Relaxed structures: Mg2PbMnO6

In Mg2PbMnO6, a fraction x of the Mg atoms was replaced by Zn. Every composition used one cell of 10 atoms with 2 of these sites, and the atoms and the lattice relaxed.

Mg2PbMnO6 (R3), spin-polarized, relaxed in PBEsol+U (Quantum ESPRESSO):
{"group": "R3", "cell": {"a": 5.2, "c": 13.896}, "sites": [["Mg", "3a", 0, 0, 0.281], ["Mg", "3a", 0, 0, 0.7903], ["Mn", "3a", 0, 0, 0.488], ["O", "9b", 0.015, 0.2904, 0.3953], ["O", "9b", 0.0282, 0.6914, 0.5541], ["Pb", "3a", 0, 0, 0.9998]]}

MgZnPbMnO6 (R3), spin-polarized, relaxed in PBEsol+U (Quantum ESPRESSO):
{"group": "R3", "cell": {"a": 5.231, "c": 13.826}, "sites": [["Mg", "3a", 0, 0, 0.2809], ["Mn", "3a", 0, 0, 0.4894], ["O", "9b", 0.0011, 0.641, 0.2226], ["O", "9b", 0.0092, 0.2856, 0.396], ["Pb", "3a", 0, 0, 0.9975], ["Zn", "3a", 0, 0, 0.7837]]}

Zn2PbMnO6 (R3), spin-polarized, relaxed in PBEsol (VASP):
{"group": "R3", "cell": {"a": 5.222, "c": 13.803}, "sites": [["Mn", "3a", 0, 0, 0.4893], ["O", "9b", 0.0062, 0.642, 0.2226], ["O", "9b", 0.0107, 0.2865, 0.3984], ["Pb", "3a", 0, 0, 0.9987], ["Zn", "3a", 0, 0, 0.2736], ["Zn", "3a", 0, 0, 0.7822]]}

Zn2PbMnO6 (R3), spin-polarized, relaxed in PBEsol+U (Quantum ESPRESSO):
{"group": "R3", "cell": {"a": 5.233, "c": 13.853}, "sites": [["Mn", "3a", 0, 0, 0.5115], ["O", "9b", 0.0286, 0.6948, 0.1102], ["O", "9b", 0.0542, 0.3797, 0.2688], ["Pb", "3a", 0, 0, 0.0018], ["Zn", "3a", 0, 0, 0.2163], ["Zn", "3a", 0, 0, 0.7262]]}
